Crystal record: Er3Fe4Ge4 (Immm)

The starting structure is Materials Project mp-1103481.

Method
VASP relaxed the atoms and the lattice in PBE, with PBE PAW potentials (Fe_pv, Ge_d, Er_3), a 520 eV cutoff, Gaussian smearing of 0.1 eV and 7×4×2 k-points along the computed cell's own vectors. The spins are collinear and spin–orbit coupling is left out, so no moment has an orbital part. An atom's moment is the part within a sphere round it, so the atoms' moments needn't add up to the cell's. In a test, such moments on V to Ni lay typically 0.2 to 0.4 μB from measured ordered moments. In a test, a search of spin orders like the one below ended with antiparallel spins for three in four known antiferromagnets, and with parallel ones for seven in eight ferromagnets.

Computing times, on virtual CPUs of a shared server
Method | k-points | Work | Runs | Total CPU time
PBE (VASP) | 7×4×2 | 1 cell of 22 atoms, relaxed | 10 | 14 h
A total includes any relaxation, mostly from another method's geometry, and further runs for band edges, spin states, other properties or references, whose cells and meshes can differ.

The 4f electrons of Er are frozen in the core, as in Er³⁺, so no computed moment includes theirs. By Hund's rules the free ion has 9 μB, from spin and orbit together, and a crystal's field can lower that. The PBE formation energy is against the pure elements, each relaxed by the same method, and has no fitted corrections. In a test on known compounds, such values lay typically 0.05 eV per atom from measured enthalpies, and over 0.18 in one case of ten. It doesn't show whether the crystal is stable against other compounds.

Structure
The crystal is orthorhombic (Immm). Its 22-atom cell in POSCAR format:
Er3Fe4Ge4
1.0
-4.1294 0 0
0 6.7719 0
0 0 -13.3622
Fe Ge Er
8 8 6
Direct
0 0.183 0.3217
0 0.817 0.3217
0.5 0.683 0.1783
0.5 0.317 0.1783
0.5 0.683 0.8217
0.5 0.317 0.8217
0 0.183 0.6783
0 0.817 0.6783
0 0.5 0.2216
0.5 0 0.2784
0.5 0.1958 0
0.5 0.8042 0
0.5 0 0.7216
0 0.5 0.7784
0 0.6958 0.5
0 0.3042 0.5
0 0.5 0
0 0 0.1269
0.5 0.5 0.3731
0.5 0 0.5
0.5 0.5 0.6269
0 0 0.8731

Spin moments in μB, without the 4f electrons of Er, in the same order of atoms:
PBE: 1.99 1.99 1.99 1.99 −1.99 −1.99 −1.99 −1.99 −0.07 −0.07 0.00 0.00 0.07 0.07 0.00 0.00 0.00 −0.15 −0.15 0.00 0.15 0.15

Results
Net spin moment of the 22-atom cell, without the 4f electrons of Er: PBE gives 0.00 μB
Formation energy: PBE gives −0.497 eV/atom
Volume: PBE gives 16.98 Å³ per atom

In PBE the state given has antiparallel spins that cancel, and no gap or one of under 0.1 eV. Its spins started with sizes of 3 μB on Fe. The cell was doubled to hold this order. The crystal was first relaxed from a start with parallel spins, and two other patterns of signs were then tried at that geometry. The lower lay 17 meV per atom of Fe below the first state, so it was relaxed in its turn and is the one given. The first had parallel spins, with a net moment of 15.77 μB for this cell. An order that wasn't tried may lie lower. The relaxation kept the symmetry of the atoms and their starting spins. Any distortions of under 0.02 Å were then averaged out.